Relaxed structures: InN

In InN, one N atom in 16 was replaced by S or As. All runs used one cell of 32 atoms, in which the atoms and the lattice relaxed.

S substituting for N in InN (F-43m), 1 in 16, relaxed in PBE (VASP):
{"group": "I-43m", "cell": {"a": 10.223}, "sites": [["In", "8c", 0.1432, 0.1432, 0.1432], ["In", "24g", 0.1224, 0.1224, 0.6253], ["N", "6b", 0, 0, 0.5], ["N", "24g", 0.0003, 0.2536, 0.7464], ["S", "2a", 0, 0, 0]]}

As substituting for N in InN (F-43m), 1 in 16, relaxed in PBE (VASP):
{"group": "I-43m", "cell": {"a": 10.234}, "sites": [["As", "2a", 0, 0, 0], ["In", "8c", 0.1428, 0.1428, 0.1428], ["In", "24g", 0.1216, 0.1216, 0.6262], ["N", "6b", 0, 0, 0.5], ["N", "24g", 0.0003, 0.2557, 0.2557]]}
